Relaxed structures: CaPdO3

In CaPdO3, every Ca atom was replaced by Mg or Ba. Each began in the structure of CaPdO3, and the atoms and the lattice relaxed within its symmetry.

CaPdO3 (P63mc), unstable to distortion according to a learned potential, relaxed in AM05 (Quantum ESPRESSO):
{"group": "P6_3mc", "cell": {"a": 5.425, "c": 5.355}, "sites": [["Ca", "2b", "1/3", "2/3", 0.1331], ["O", "6c", 0.1588, 0.3175, 0.4344], ["Pd", "2a", 0, 0, 0.1887]]}

MgPdO3 (P63/mmc), unstable to distortion according to a learned potential, relaxed in PBEsol (VASP):
{"group": "P6_3/mmc", "cell": {"a": 5.79, "c": 5.409}, "sites": [["Mg", "2c", "1/3", "2/3", 0.25], ["O", "6h", 0.145, 0.29, 0.25], ["Pd", "2a", 0, 0, 0]]}

MgPdO3 (P63/mmc), unstable to distortion according to a learned potential, relaxed in r2SCAN (our DFT code):
{"group": "P6_3/mmc", "cell": {"a": 5.802, "c": 5.408}, "sites": [["Mg", "2c", "1/3", "2/3", 0.25], ["O", "6h", 0.1456, 0.2913, 0.25], ["Pd", "2a", 0, 0, 0]]}

MgPdO3 (P63/mmc), unstable to distortion according to a learned potential, relaxed in AM05 (Quantum ESPRESSO):
{"group": "P6_3/mmc", "cell": {"a": 5.816, "c": 5.446}, "sites": [["Mg", "2c", "1/3", "2/3", 0.25], ["O", "6h", 0.1452, 0.2903, 0.25], ["Pd", "2a", 0, 0, 0]]}

BaPdO3 (P63mc), relaxed in AM05 (Quantum ESPRESSO):
{"group": "P6_3mc", "cell": {"a": 5.711, "c": 5.384}, "sites": [["Ba", "2b", "1/3", "2/3", 0.0656], ["O", "6c", 0.1521, 0.3042, 0.4518], ["Pd", "2a", 0, 0, 0.2038]]}

BaPdO3 (P63mc), held on the lattice of CaPdO3, relaxed in HSE06 (our DFT code):
{"group": "P6_3mc", "cell": {"a": 5.466, "c": 5.288}, "sites": [["Ba", "2b", "1/3", "2/3", 0.0398], ["O", "6c", 0.1559, 0.3118, 0.4583], ["Pd", "2a", 0, 0, 0.2103]]}

BaPdO3 (P63mc), held on the lattice of CaPdO3, relaxed in PBEsol (VASP):
{"group": "P6_3mc", "cell": {"a": 5.36, "c": 5.32}, "sites": [["Ba", "2b", "1/3", "2/3", 0.0416], ["O", "6c", 0.1598, 0.3197, 0.4579], ["Pd", "2a", 0, 0, 0.2096]]}

BaPdO3 (P63mc), held on the lattice of CaPdO3, relaxed in r2SCAN (our DFT code):
{"group": "P6_3mc", "cell": {"a": 5.404, "c": 5.311}, "sites": [["Ba", "2b", "1/3", "2/3", 0.0301], ["O", "6c", 0.1594, 0.3189, 0.4608], ["Pd", "2a", 0, 0, 0.2124]]}

BaPdO3 (P63mc), held on the lattice of CaPdO3, relaxed in AM05 (Quantum ESPRESSO):
{"group": "P6_3mc", "cell": {"a": 5.425, "c": 5.354}, "sites": [["Ba", "2b", "1/3", "2/3", 0.0419], ["O", "6c", 0.1588, 0.3175, 0.4578], ["Pd", "2a", 0, 0, 0.2096]]}
